Relaxed structures: ScZrFeGe2

In ScZrFeGe2, every Sc atom was replaced by Mg, Y or Lu. Each began in the structure of ScZrFeGe2, and the atoms and the lattice relaxed within its symmetry.

MgZrFeGe2 (C2/m), relaxed in PBEsol:
{"group": "C2/m", "cell": {"a": 9.848, "b": 3.958, "c": 9.504, "beta": 118.13}, "sites": [["Fe", "4i", 0.2234, 0.5, 0.8656], ["Ge", "4i", 0.0187, 0.5, 0.3761], ["Ge", "4i", 0.1459, 0.5, 0.0631], ["Mg", "4i", 0.0093, 0, 0.177], ["Zr", "4i", 0.1843, 0, 0.6106]]}

MgZrFeGe2 (C2/m), relaxed in r2SCAN+rVV10:
{"group": "C2/m", "cell": {"a": 9.895, "b": 3.961, "c": 9.519, "beta": 118.12}, "sites": [["Fe", "4i", 0.2246, 0.5, 0.8661], ["Ge", "4i", 0.0182, 0.5, 0.3754], ["Ge", "4i", 0.145, 0.5, 0.0618], ["Mg", "4i", 0.0088, 0, 0.1763], ["Zr", "4i", 0.1848, 0, 0.6114]]}

MgZrFeGe2 (C2/m), relaxed in HSE06:
{"group": "C2/m", "cell": {"a": 9.826, "b": 3.999, "c": 9.522, "beta": 118.3}, "sites": [["Fe", "4i", 0.2264, 0.5, 0.8685], ["Ge", "4i", 0.0162, 0.5, 0.3754], ["Ge", "4i", 0.1498, 0.5, 0.065], ["Mg", "4i", 0.0046, 0, 0.1727], ["Zr", "4i", 0.1854, 0, 0.6102]]}

YZrFeGe2 (C2/m), relaxed in PBEsol:
{"group": "C2/m", "cell": {"a": 10.17, "b": 4.057, "c": 9.871, "beta": 119.57}, "sites": [["Fe", "4i", 0.2201, 0.5, 0.8716], ["Ge", "4i", 0.0159, 0.5, 0.3774], ["Ge", "4i", 0.1579, 0.5, 0.0751], ["Y", "4i", 0.0068, 0, 0.1763], ["Zr", "4i", 0.1813, 0, 0.6006]]}

YZrFeGe2 (C2/m), relaxed in r2SCAN+rVV10:
{"group": "C2/m", "cell": {"a": 10.231, "b": 4.078, "c": 9.929, "beta": 119.63}, "sites": [["Fe", "4i", 0.2208, 0.5, 0.8727], ["Ge", "4i", 0.0149, 0.5, 0.3767], ["Ge", "4i", 0.1595, 0.5, 0.0761], ["Y", "4i", 0.0062, 0, 0.1757], ["Zr", "4i", 0.1812, 0, 0.5995]]}

YZrFeGe2 (C2/m), relaxed in HSE06:
{"group": "C2/m", "cell": {"a": 10.185, "b": 4.105, "c": 9.935, "beta": 119.76}, "sites": [["Fe", "4i", 0.2229, 0.5, 0.8744], ["Ge", "4i", 0.0146, 0.5, 0.3756], ["Ge", "4i", 0.161, 0.5, 0.078], ["Y", "4i", 0.0037, 0, 0.1742], ["Zr", "4i", 0.1799, 0, 0.5974]]}

LuZrFeGe2 (C2/m), relaxed in PBEsol:
{"group": "C2/m", "cell": {"a": 10.059, "b": 4.01, "c": 9.738, "beta": 119.22}, "sites": [["Fe", "4i", 0.2215, 0.5, 0.8721], ["Ge", "4i", 0.016, 0.5, 0.3753], ["Ge", "4i", 0.1535, 0.5, 0.0734], ["Lu", "4i", 0.0045, 0, 0.1745], ["Zr", "4i", 0.1834, 0, 0.6015]]}

LuZrFeGe2 (C2/m), relaxed in r2SCAN+rVV10:
{"group": "C2/m", "cell": {"a": 10.098, "b": 4.028, "c": 9.783, "beta": 119.28}, "sites": [["Fe", "4i", 0.2225, 0.5, 0.8733], ["Ge", "4i", 0.015, 0.5, 0.3744], ["Ge", "4i", 0.1544, 0.5, 0.0739], ["Lu", "4i", 0.0037, 0, 0.1738], ["Zr", "4i", 0.1835, 0, 0.6005]]}

LuZrFeGe2 (C2/m), relaxed in HSE06:
{"group": "C2/m", "cell": {"a": 10.08, "b": 4.068, "c": 9.827, "beta": 119.53}, "sites": [["Fe", "4i", 0.2242, 0.5, 0.875], ["Ge", "4i", 0.0145, 0.5, 0.3739], ["Ge", "4i", 0.1578, 0.5, 0.0766], ["Lu", "4i", 0.0021, 0, 0.1727], ["Zr", "4i", 0.1816, 0, 0.5981]]}

LuZrFeGe2 (C2/m), held on the lattice of ScZrFeGe2, relaxed in r2SCAN:
{"group": "C2/m", "cell": {"a": 10.018, "b": 3.971, "c": 9.649, "beta": 118.8}, "sites": [["Fe", "4i", 0.2219, 0.5, 0.8716], ["Ge", "4i", 0.0153, 0.5, 0.3754], ["Ge", "4i", 0.1529, 0.5, 0.0734], ["Lu", "4i", 0.0037, 0, 0.1742], ["Zr", "4i", 0.1849, 0, 0.6011]]}

LuZrFeGe2 (C2/m), held on the lattice of ScZrFeGe2, relaxed in PBEsol:
{"group": "C2/m", "cell": {"a": 9.951, "b": 3.937, "c": 9.56, "beta": 118.56}, "sites": [["Fe", "4i", 0.2208, 0.5, 0.8698], ["Ge", "4i", 0.0165, 0.5, 0.3763], ["Ge", "4i", 0.1514, 0.5, 0.0726], ["Lu", "4i", 0.0043, 0, 0.1747], ["Zr", "4i", 0.1851, 0, 0.6023]]}

LuZrFeGe2 (C2/m), held on the lattice of ScZrFeGe2, relaxed in r2SCAN+rVV10:
{"group": "C2/m", "cell": {"a": 9.987, "b": 3.96, "c": 9.618, "beta": 118.76}, "sites": [["Fe", "4i", 0.2219, 0.5, 0.8716], ["Ge", "4i", 0.0153, 0.5, 0.3754], ["Ge", "4i", 0.1525, 0.5, 0.0732], ["Lu", "4i", 0.0037, 0, 0.1743], ["Zr", "4i", 0.1852, 0, 0.6012]]}

LuZrFeGe2 (C2/m), held on the lattice of ScZrFeGe2, relaxed in HSE06:
{"group": "C2/m", "cell": {"a": 9.936, "b": 3.991, "c": 9.637, "beta": 118.96}, "sites": [["Fe", "4i", 0.2238, 0.5, 0.8733], ["Ge", "4i", 0.0144, 0.5, 0.3748], ["Ge", "4i", 0.1556, 0.5, 0.0757], ["Lu", "4i", 0.0022, 0, 0.1734], ["Zr", "4i", 0.1834, 0, 0.5986]]}
